Relaxed structures: ZnGeP2

In ZnGeP2, one Zn atom in 8 was replaced by Co, Ni or As. All runs used one cell of 32 atoms, in which the atoms and the lattice relaxed.

Co substituting for Zn in ZnGeP2 (I-42d), 1 in 8, spin-polarized, relaxed in r2SCAN:
{"group": "I-4", "cell": {"a": 7.686, "c": 21.405}, "sites": [["Co", "2b", 0, 0, 0.5], ["Ge", "4e", 0, 0, 0.249], ["Ge", "4f", 0, 0.5, 0.0002], ["Ge", "8g", 0.2484, 0.2486, 0.6247], ["P", "8g", 0.0017, 0.7505, 0.8133], ["P", "8g", 0.0018, 0.7527, 0.3121], ["P", "8g", 0.0024, 0.2523, 0.0627], ["P", "8g", 0.0024, 0.2449, 0.5603], ["Zn", "2a", 0, 0, 0], ["Zn", "2c", 0, 0.5, 0.25], ["Zn", "2d", 0, 0.5, 0.75], ["Zn", "8g", 0.2483, 0.2485, 0.3757]]}

Co substituting for Zn in ZnGeP2 (I-42d), 1 in 8, spin-polarized, relaxed in PBEsol (doubtful):
{"group": "I-4", "cell": {"a": 7.651, "c": 21.192}, "sites": [["Co", "2b", 0, 0, 0.5], ["Ge", "4e", 0, 0, 0.2475], ["Ge", "4f", 0, 0.5, 0.5001], ["Ge", "8g", 0.2438, 0.2459, 0.6227], ["P", "8g", 0.0008, 0.7526, 0.312], ["P", "8g", 0.0014, 0.2513, 0.0627], ["P", "8g", 0.0015, 0.7465, 0.8149], ["P", "8g", 0.0033, 0.7672, 0.5555], ["Zn", "2a", 0, 0, 0], ["Zn", "2c", 0, 0.5, 0.25], ["Zn", "2d", 0, 0.5, 0.75], ["Zn", "8g", 0.247, 0.2475, 0.3763]]}

Co substituting for Zn in ZnGeP2 (I-42d), 1 in 8, spin-polarized, relaxed in r2SCAN+rVV10:
{"group": "I-4", "cell": {"a": 7.662, "c": 21.335}, "sites": [["Co", "2b", 0, 0, 0.5], ["Ge", "4e", 0, 0, 0.2489], ["Ge", "4f", 0, 0.5, 0.0002], ["Ge", "8g", 0.2483, 0.2486, 0.6247], ["P", "8g", 0.0014, 0.7502, 0.8134], ["P", "8g", 0.0016, 0.7525, 0.3121], ["P", "8g", 0.0022, 0.2521, 0.0627], ["P", "8g", 0.0023, 0.2446, 0.5602], ["Zn", "2a", 0, 0, 0], ["Zn", "2c", 0, 0.5, 0.25], ["Zn", "2d", 0, 0.5, 0.75], ["Zn", "8g", 0.2482, 0.2484, 0.3757]]}

Co substituting for Zn in ZnGeP2 (I-42d), 1 in 8, spin-polarized, relaxed in HSE06:
{"group": "I-4", "cell": {"a": 7.733, "c": 21.465}, "sites": [["Co", "2b", 0, 0, 0.5], ["Ge", "4e", 0, 0, 0.2495], ["Ge", "4f", 0, 0.5, 0.0001], ["Ge", "8g", 0.2494, 0.7506, 0.3751], ["P", "8g", 0.0034, 0.7529, 0.813], ["P", "8g", 0.0035, 0.754, 0.3123], ["P", "8g", 0.0036, 0.2538, 0.0626], ["P", "8g", 0.0044, 0.2503, 0.5613], ["Zn", "2a", 0, 0, 0], ["Zn", "2c", 0, 0.5, 0.25], ["Zn", "2d", 0, 0.5, 0.75], ["Zn", "8g", 0.2488, 0.7509, 0.6246]]}

Ni substituting for Zn in ZnGeP2 (I-42d), 1 in 8, spin-polarized, relaxed in r2SCAN:
{"group": "I-4", "cell": {"a": 7.678, "c": 21.332}, "sites": [["Ge", "4e", 0, 0, 0.2485], ["Ge", "4f", 0, 0.5, 0.0002], ["Ge", "8g", 0.2458, 0.2478, 0.6236], ["Ni", "2b", 0, 0, 0.5], ["P", "8g", 0.0004, 0.2404, 0.5578], ["P", "8g", 0.0019, 0.7531, 0.3122], ["P", "8g", 0.0021, 0.7493, 0.8139], ["P", "8g", 0.0024, 0.2522, 0.0627], ["Zn", "2a", 0, 0, 0], ["Zn", "2c", 0, 0.5, 0.25], ["Zn", "2d", 0, 0.5, 0.75], ["Zn", "8g", 0.2473, 0.752, 0.6238]]}

Ni substituting for Zn in ZnGeP2 (I-42d), 1 in 8, spin-polarized, relaxed in PBEsol (doubtful):
{"group": "I-4", "cell": {"a": 7.617, "c": 21.41}, "sites": [["Ge", "4e", 0, 0, 0.2485], ["Ge", "4f", 0, 0.5, 0.5003], ["Ge", "8g", 0.2443, 0.247, 0.6236], ["Ni", "2b", 0, 0, 0.5], ["P", "8g", 0, 0.7517, 0.3123], ["P", "8g", 0.0012, 0.7479, 0.8139], ["P", "8g", 0.0021, 0.2511, 0.0626], ["P", "8g", 0.0027, 0.765, 0.5579], ["Zn", "2a", 0, 0, 0], ["Zn", "2c", 0, 0.5, 0.25], ["Zn", "2d", 0, 0.5, 0.75], ["Zn", "8g", 0.2484, 0.7512, 0.624]]}

Ni substituting for Zn in ZnGeP2 (I-42d), 1 in 8, spin-polarized, relaxed in r2SCAN+rVV10:
{"group": "I-4", "cell": {"a": 7.653, "c": 21.265}, "sites": [["Ge", "4e", 0, 0, 0.2484], ["Ge", "4f", 0, 0.5, 0.0001], ["Ge", "8g", 0.2457, 0.2478, 0.6235], ["Ni", "2b", 0, 0, 0.5], ["P", "8g", 0.0001, 0.2401, 0.5578], ["P", "8g", 0.0017, 0.753, 0.3122], ["P", "8g", 0.0019, 0.749, 0.814], ["P", "8g", 0.0022, 0.252, 0.0627], ["Zn", "2a", 0, 0, 0], ["Zn", "2c", 0, 0.5, 0.25], ["Zn", "2d", 0, 0.5, 0.75], ["Zn", "8g", 0.2473, 0.752, 0.6238]]}

As substituting for Zn in ZnGeP2 (I-42d), 1 in 8, relaxed in r2SCAN:
{"group": "I-4", "cell": {"a": 7.783, "c": 21.418}, "sites": [["As", "2b", 0, 0, 0.5], ["Ge", "4e", 0, 0, 0.2511], ["Ge", "4f", 0, 0.5, 0.001], ["Ge", "8g", 0.2476, 0.7519, 0.8743], ["P", "8g", 0.0003, 0.2663, 0.5657], ["P", "8g", 0.0014, 0.7526, 0.8118], ["P", "8g", 0.0037, 0.2512, 0.0622], ["P", "8g", 0.0039, 0.7514, 0.3131], ["Zn", "2a", 0, 0, 0], ["Zn", "2c", 0, 0.5, 0.25], ["Zn", "2d", 0, 0.5, 0.75], ["Zn", "8g", 0.244, 0.7495, 0.1262]]}

As substituting for Zn in ZnGeP2 (I-42d), 1 in 8, relaxed in PBEsol:
{"group": "I-4", "cell": {"a": 7.736, "c": 21.411}, "sites": [["As", "2b", 0, 0, 0.5], ["Ge", "4e", 0, 0, 0.2512], ["Ge", "4f", 0, 0.5, 0.0014], ["Ge", "8g", 0.2476, 0.2478, 0.1261], ["P", "8g", 0.0002, 0.2486, 0.8116], ["P", "8g", 0.0013, 0.7349, 0.5661], ["P", "8g", 0.0022, 0.7497, 0.3128], ["P", "8g", 0.0022, 0.2495, 0.0624], ["Zn", "2a", 0, 0, 0], ["Zn", "2c", 0, 0.5, 0.25], ["Zn", "2d", 0, 0.5, 0.75], ["Zn", "8g", 0.2435, 0.7494, 0.1264]]}

As substituting for Zn in ZnGeP2 (I-42d), 1 in 8, relaxed in r2SCAN+rVV10:
{"group": "I-4", "cell": {"a": 7.754, "c": 21.341}, "sites": [["As", "2b", 0, 0, 0.5], ["Ge", "4e", 0, 0, 0.2511], ["Ge", "4f", 0, 0.5, 0.0012], ["Ge", "8g", 0.2477, 0.7519, 0.8742], ["P", "8g", 0.0001, 0.7337, 0.5658], ["P", "8g", 0.0011, 0.7524, 0.8117], ["P", "8g", 0.0033, 0.2508, 0.0623], ["P", "8g", 0.0035, 0.7512, 0.313], ["Zn", "2a", 0, 0, 0], ["Zn", "2c", 0, 0.5, 0.25], ["Zn", "2d", 0, 0.5, 0.75], ["Zn", "8g", 0.244, 0.7494, 0.1263]]}

As substituting for Zn in ZnGeP2 (I-42d), 1 in 8, relaxed in HSE06:
{"group": "I-4", "cell": {"a": 7.834, "c": 21.35}, "sites": [["As", "2b", 0, 0, 0.5], ["Ge", "4e", 0, 0, 0.2503], ["Ge", "4f", 0, 0.5, 0.0014], ["Ge", "8g", 0.2482, 0.2485, 0.1255], ["P", "8g", 0.003, 0.7538, 0.8122], ["P", "8g", 0.0031, 0.2661, 0.5643], ["P", "8g", 0.0045, 0.2529, 0.0624], ["P", "8g", 0.0047, 0.7541, 0.3128], ["Zn", "2a", 0, 0, 0], ["Zn", "2c", 0, 0.5, 0.25], ["Zn", "2d", 0, 0.5, 0.75], ["Zn", "8g", 0.2462, 0.7492, 0.1257]]}
